Relaxed structures: InSe

In InSe, one In atom in 14 (site 1 of 2) was replaced by Zn, Ga or Sn. All runs used one cell of 28 atoms, in which the atoms and the lattice relaxed.

InSe (R3m), relaxed in PBE+D3(BJ) (GPAW):
{"group": "R3m", "cell": {"a": 4.021, "c": 24.965}, "sites": [["In", "3a", 0, 0, 0.0004], ["In", "3a", 0, 0, 0.1118], ["Se", "3a", 0, 0, 0.6154], ["Se", "3a", 0, 0, 0.8301]]}

Zn substituting for In (site 1 of 2) in InSe (R3m), 1 in 14, relaxed in PBE+D3(BJ) (GPAW):
{"group": "R3", "cell": {"a": 10.651, "c": 24.41}, "sites": [["In", "3a", 0, 0, 0.0107], ["In", "9b", 0.0476, 0.8102, 0.6652], ["In", "9b", 0.0487, 0.81, 0.7791], ["In", "9b", 0.1437, 0.4267, 0.1125], ["In", "9b", 0.1438, 0.4295, 0.9987], ["Se", "3a", 0, 0, 0.6125], ["Se", "3a", 0, 0, 0.8313], ["Se", "9b", 0.048, 0.8098, 0.2794], ["Se", "9b", 0.0502, 0.8106, 0.4977], ["Se", "9b", 0.1477, 0.4356, 0.6167], ["Se", "9b", 0.1488, 0.436, 0.8276], ["Zn", "3a", 0, 0, 0.1193]]}

Ga substituting for In (site 1 of 2) in InSe (R3m), 1 in 14, relaxed in PBE+D3(BJ) (GPAW):
{"group": "R3", "cell": {"a": 10.589, "c": 24.918}, "sites": [["Ga", "3a", 0, 0, 0.8876], ["In", "3a", 0, 0, 0.9936], ["In", "9b", 0.0482, 0.237, 0.6664], ["In", "9b", 0.0515, 0.239, 0.5549], ["In", "9b", 0.1427, 0.7145, 0.8884], ["In", "9b", 0.1431, 0.714, 0.9999], ["Se", "3a", 0, 0, 0.1693], ["Se", "3a", 0, 0, 0.3856], ["Se", "9b", 0.0448, 0.2256, 0.8398], ["Se", "9b", 0.0459, 0.2337, 0.0495], ["Se", "9b", 0.1433, 0.7153, 0.3854], ["Se", "9b", 0.1451, 0.7184, 0.1691]]}

Sn substituting for In (site 1 of 2) in InSe (R3m), 1 in 14, relaxed in PBE+D3(BJ) (GPAW) (doubtful):
{"group": "R3", "cell": {"a": 10.677, "c": 24.824}, "sites": [["In", "3a", 0, 0, 0.9937], ["In", "9b", 0.0477, 0.8086, 0.7786], ["In", "9b", 0.0493, 0.8096, 0.6662], ["In", "9b", 0.142, 0.4282, 0.0004], ["In", "9b", 0.1432, 0.4287, 0.1128], ["Se", "3a", 0, 0, 0.6157], ["Se", "3a", 0, 0, 0.8296], ["Se", "9b", 0.0467, 0.8094, 0.2825], ["Se", "9b", 0.0478, 0.8093, 0.4976], ["Se", "9b", 0.1363, 0.4223, 0.6122], ["Se", "9b", 0.1411, 0.4262, 0.8333], ["Sn", "3a", 0, 0, 0.1139]]}
